Relaxed structures: Ru4Ir

In Ru4Ir, every Ir atom was replaced by Co, Pd or Pt. Each began in the structure of Ru4Ir, and the atoms and the lattice relaxed within its symmetry.

Ru4Co (P-3m1), held on the lattice of Ru4Ir, spin-polarized, relaxed in PBE (VASP):
{"group": "P-3m1", "cell": {"a": 2.728, "c": 21.587}, "sites": [["Co", "2d", "1/3", "2/3", 0.4539], ["Ru", "2d", "1/3", "2/3", 0.0507], ["Ru", "2d", "1/3", "2/3", 0.2551], ["Ru", "2d", "1/3", "2/3", 0.6449], ["Ru", "2d", "1/3", "2/3", 0.8471]]}
